Relaxed structures: Nb2Mo3

In Nb2Mo3, every Nb atom was replaced by Ti, Ta or W. Each began in the structure of Nb2Mo3, and the atoms and the lattice relaxed within its symmetry.

Nb2Mo3 (C2/m), relaxed in rev-vdW-DF2 (VASP):
{"group": "C2/m", "cell": {"a": 13.133, "b": 4.514, "c": 2.79, "beta": 97.97}, "sites": [["Mo", "2c", 0, 0, 0.5], ["Mo", "4i", 0.0972, 0.5, 0.8997], ["Nb", "4i", 0.1976, 0, 0.2949]]}

Nb2Mo3 (C2/m), relaxed in SCAN (VASP):
{"group": "C2/m", "cell": {"a": 13.133, "b": 4.518, "c": 2.786, "beta": 97.93}, "sites": [["Mo", "2c", 0, 0, 0.5], ["Mo", "4i", 0.0969, 0.5, 0.9003], ["Nb", "4i", 0.1973, 0, 0.2949]]}

Ti2Mo3 (C2/m), relaxed in r2SCAN (VASP):
{"group": "C2/m", "cell": {"a": 12.87, "b": 4.451, "c": 2.791, "beta": 97.29}, "sites": [["Mo", "2c", 0, 0, 0.5], ["Mo", "4i", 0.098, 0.5, 0.8914], ["Ti", "4i", 0.1981, 0, 0.2744]]}

Ti2Mo3 (C2/m), relaxed in rev-vdW-DF2 (VASP):
{"group": "C2/m", "cell": {"a": 12.83, "b": 4.441, "c": 2.777, "beta": 97.41}, "sites": [["Mo", "2c", 0, 0, 0.5], ["Mo", "4i", 0.0987, 0.5, 0.8938], ["Ti", "4i", 0.1982, 0, 0.2766]]}

Ta2Mo3 (C2/m), relaxed in PBEsol (GPAW):
{"group": "C2/m", "cell": {"a": 13.018, "b": 4.492, "c": 2.79, "beta": 97.72}, "sites": [["Mo", "2c", 0, 0, 0.5], ["Mo", "4i", 0.0975, 0.5, 0.8965], ["Ta", "4i", 0.1974, 0, 0.2873]]}

Ta2Mo3 (C2/m), relaxed in rev-vdW-DF2 (VASP):
{"group": "C2/m", "cell": {"a": 13.086, "b": 4.518, "c": 2.806, "beta": 97.71}, "sites": [["Mo", "2c", 0, 0, 0.5], ["Mo", "4i", 0.0976, 0.5, 0.8965], ["Ta", "4i", 0.1974, 0, 0.2871]]}

Ta2Mo3 (C2/m), relaxed in SCAN (VASP):
{"group": "C2/m", "cell": {"a": 13.027, "b": 4.505, "c": 2.797, "beta": 97.69}, "sites": [["Mo", "2c", 0, 0, 0.5], ["Mo", "4i", 0.098, 0.5, 0.8988], ["Ta", "4i", 0.1974, 0, 0.2882]]}

W2Mo3 (C2/m), relaxed in r2SCAN (VASP):
{"group": "C2/m", "cell": {"a": 13.028, "b": 4.478, "c": 2.737, "beta": 98.06}, "sites": [["Mo", "2c", 0, 0, 0.5], ["Mo", "4i", 0.0999, 0.5, 0.8981], ["W", "4i", 0.1999, 0, 0.2978]]}

W2Mo3 (C2/m), relaxed in PBEsol (GPAW):
{"group": "C2/m", "cell": {"a": 12.938, "b": 4.446, "c": 2.716, "beta": 98.03}, "sites": [["Mo", "2c", 0, 0, 0.5], ["Mo", "4i", 0.0997, 0.5, 0.8983], ["W", "4i", 0.1998, 0, 0.2979]]}

W2Mo3 (C2/m), relaxed in rev-vdW-DF2 (VASP):
{"group": "C2/m", "cell": {"a": 13.016, "b": 4.472, "c": 2.732, "beta": 98.03}, "sites": [["Mo", "2c", 0, 0, 0.5], ["Mo", "4i", 0.0998, 0.5, 0.8982], ["W", "4i", 0.1998, 0, 0.2979]]}

W2Mo3 (C2/m), held on the lattice of Nb2Mo3, relaxed in r2SCAN (VASP):
{"group": "C2/m", "cell": {"a": 13.155, "b": 4.529, "c": 2.794, "beta": 97.92}, "sites": [["Mo", "2c", 0, 0, 0.5], ["Mo", "4i", 0.1001, 0.5, 0.8984], ["W", "4i", 0.2, 0, 0.2982]]}

W2Mo3 (C2/m), held on the lattice of Nb2Mo3, relaxed in PBEsol (GPAW):
{"group": "C2/m", "cell": {"a": 13.054, "b": 4.486, "c": 2.772, "beta": 97.98}, "sites": [["Mo", "2c", 0, 0, 0.5], ["Mo", "4i", 0.0999, 0.5, 0.8985], ["W", "4i", 0.1999, 0, 0.2983]]}

W2Mo3 (C2/m), held on the lattice of Nb2Mo3, relaxed in rev-vdW-DF2 (VASP):
{"group": "C2/m", "cell": {"a": 13.132, "b": 4.514, "c": 2.79, "beta": 97.97}, "sites": [["Mo", "2c", 0, 0, 0.5], ["Mo", "4i", 0.0999, 0.5, 0.8985], ["W", "4i", 0.1999, 0, 0.2983]]}
